Relaxed structures: In2AlAs3

Biaxial strain was applied to In2AlAs3 in the (110) plane. Positive strain is tensile. Indices refer to the conventional cell of the ordered crystal (I-4m2). On the cubic axes of the simpler crystal in which Al and In aren't told apart, (110) is of the type {100}. The atoms and the rest of the lattice relaxed, so that the only stress is the imposed one.

In2AlAs3 (I-4m2), relaxed in PBE+D3(BJ) (GPAW):
{"group": "I-4m2", "cell": {"a": 4.206, "c": 17.859}, "sites": [["Al", "2c", 0, 0.5, 0.25], ["As", "2a", 0, 0, 0], ["As", "4e", 0, 0, 0.3241], ["In", "4f", 0, 0.5, 0.5875]]}

In2AlAs3 (I-4m2), -1.2% biaxial strain in the (110) plane, relaxed in PBE (VASP):
{"group": "F222", "cell": {"a": 5.954, "b": 6.099, "c": 17.895}, "sites": [["Al", "4d", 0.25, 0.25, 0.75], ["As", "4a", 0, 0, 0], ["As", "8g", 0, 0, 0.3239], ["In", "8h", 0.25, 0.25, 0.0876]]}

In2AlAs3 (I-4m2), -1.2% biaxial strain in the (110) plane, relaxed in r2SCAN (VASP):
{"group": "F222", "cell": {"a": 5.884, "b": 6.028, "c": 17.689}, "sites": [["Al", "4d", 0.25, 0.25, 0.75], ["As", "4a", 0, 0, 0], ["As", "8g", 0, 0, 0.324], ["In", "8h", 0.25, 0.25, 0.0875]]}

In2AlAs3 (I-4m2), -2.4% biaxial strain in the (110) plane, relaxed in PBE (VASP):
{"group": "F222", "cell": {"a": 5.881, "b": 6.17, "c": 17.678}, "sites": [["Al", "4d", 0.25, 0.25, 0.75], ["As", "4a", 0, 0, 0], ["As", "8g", 0, 0, 0.3237], ["In", "8h", 0.25, 0.25, 0.0877]]}

In2AlAs3 (I-4m2), -2.4% biaxial strain in the (110) plane, relaxed in r2SCAN (VASP):
{"group": "F222", "cell": {"a": 5.812, "b": 6.1, "c": 17.474}, "sites": [["Al", "4d", 0.25, 0.25, 0.75], ["As", "4a", 0, 0, 0], ["As", "8g", 0, 0, 0.3238], ["In", "8h", 0.25, 0.25, 0.0876]]}

In2AlAs3 (I-4m2), -3.6% biaxial strain in the (110) plane, relaxed in PBE (VASP):
{"group": "F222", "cell": {"a": 5.809, "b": 6.24, "c": 17.46}, "sites": [["Al", "4d", 0.25, 0.25, 0.75], ["As", "4a", 0, 0, 0], ["As", "8g", 0, 0, 0.3235], ["In", "8h", 0.25, 0.25, 0.0878]]}

In2AlAs3 (I-4m2), -3.6% biaxial strain in the (110) plane, relaxed in PBE+D3(BJ) (GPAW):
{"group": "F222", "cell": {"a": 5.735, "b": 6.174, "c": 17.217}, "sites": [["Al", "4d", 0.25, 0.25, 0.75], ["As", "4a", 0, 0, 0], ["As", "8g", 0, 0, 0.3235], ["In", "8h", 0.25, 0.25, 0.0878]]}

In2AlAs3 (I-4m2), -3.6% biaxial strain in the (110) plane, relaxed in r2SCAN (VASP):
{"group": "F222", "cell": {"a": 5.741, "b": 6.171, "c": 17.259}, "sites": [["Al", "4d", 0.25, 0.25, 0.75], ["As", "4a", 0, 0, 0], ["As", "8g", 0, 0, 0.3236], ["In", "8h", 0.25, 0.25, 0.0877]]}

In2AlAs3 (I-4m2), -3.6% biaxial strain in the (110) plane, other dimensions held, relaxed in PBE (VASP):
{"group": "F222", "cell": {"a": 5.809, "b": 6.026, "c": 17.46}, "sites": [["Al", "4d", 0.25, 0.25, 0.75], ["As", "4a", 0, 0, 0], ["As", "8g", 0, 0, 0.3235], ["In", "8h", 0.25, 0.25, 0.0878]]}

In2AlAs3 (I-4m2), -3.6% biaxial strain in the (110) plane, other dimensions held, relaxed in r2SCAN (VASP):
{"group": "F222", "cell": {"a": 5.741, "b": 5.955, "c": 17.259}, "sites": [["Al", "4d", 0.25, 0.25, 0.75], ["As", "4a", 0, 0, 0], ["As", "8g", 0, 0, 0.3236], ["In", "8h", 0.25, 0.25, 0.0877]]}
